Relaxed structures: Li2PbI4

In Li2PbI4, every I atom was replaced by Cl or Br. Each began in the structure of Li2PbI4, and the atoms and the lattice relaxed within its symmetry.

Li2PbI4 (C2/m), relaxed in rev-vdW-DF2 (CP2K):
{"group": "C2/m", "cell": {"a": 14.924, "b": 4.755, "c": 7.661, "beta": 103.57}, "sites": [["I", "4i", 0.1273, 0, 0.4147], ["I", "4i", 0.1351, 0.5, 0.9203], ["Li", "4i", 0.1846, 0.5, 0.5976], ["Pb", "2a", 0, 0, 0]]}

Li2PbCl4 (C2/m), relaxed in PBEsol (our DFT code):
{"group": "C2/m", "cell": {"a": 13.206, "b": 4.222, "c": 6.612, "beta": 104.46}, "sites": [["Cl", "4i", 0.1251, 0.5, 0.8988], ["Cl", "4i", 0.1391, 0, 0.4161], ["Li", "4i", 0.1795, 0.5, 0.5913], ["Pb", "2a", 0, 0, 0]]}

Li2PbCl4 (C2/m), relaxed in rev-vdW-DF2 (CP2K):
{"group": "C2/m", "cell": {"a": 13.018, "b": 4.311, "c": 6.584, "beta": 103.82}, "sites": [["Cl", "4i", 0.1338, 0.5, 0.9141], ["Cl", "4i", 0.1361, 0, 0.4292], ["Li", "4i", 0.1802, 0.5, 0.5947], ["Pb", "2a", 0, 0, 0]]}

Li2PbBr4 (C2/m), relaxed in PBEsol (our DFT code):
{"group": "C2/m", "cell": {"a": 13.911, "b": 4.408, "c": 6.909, "beta": 105.25}, "sites": [["Br", "4i", 0.1324, 0.5, 0.9253], ["Br", "4i", 0.1336, 0, 0.4244], ["Li", "4i", 0.1862, 0.5, 0.6082], ["Pb", "2a", 0, 0, 0]]}

Li2PbBr4 (C2/m), relaxed in TM (VASP) (doubtful: it relaxed to a cell whose proportions differ from the given one's by over 8%):
{"group": "C2/m", "cell": {"a": 14.094, "b": 4.424, "c": 6.601, "beta": 107.37}, "sites": [["Br", "4i", 0.1343, 0, 0.4559], ["Br", "4i", 0.14, 0.5, 0.9633], ["Li", "4i", 0.1977, 0.5, 0.6378], ["Pb", "2a", 0, 0, 0]]}

Li2PbBr4 (C2/m), relaxed in rev-vdW-DF2 (CP2K):
{"group": "C2/m", "cell": {"a": 14.104, "b": 4.502, "c": 6.746, "beta": 106.16}, "sites": [["Br", "4i", 0.1332, 0, 0.4488], ["Br", "4i", 0.139, 0.5, 0.9507], ["Li", "4i", 0.1942, 0.5, 0.6249], ["Pb", "2a", 0, 0, 0]]}
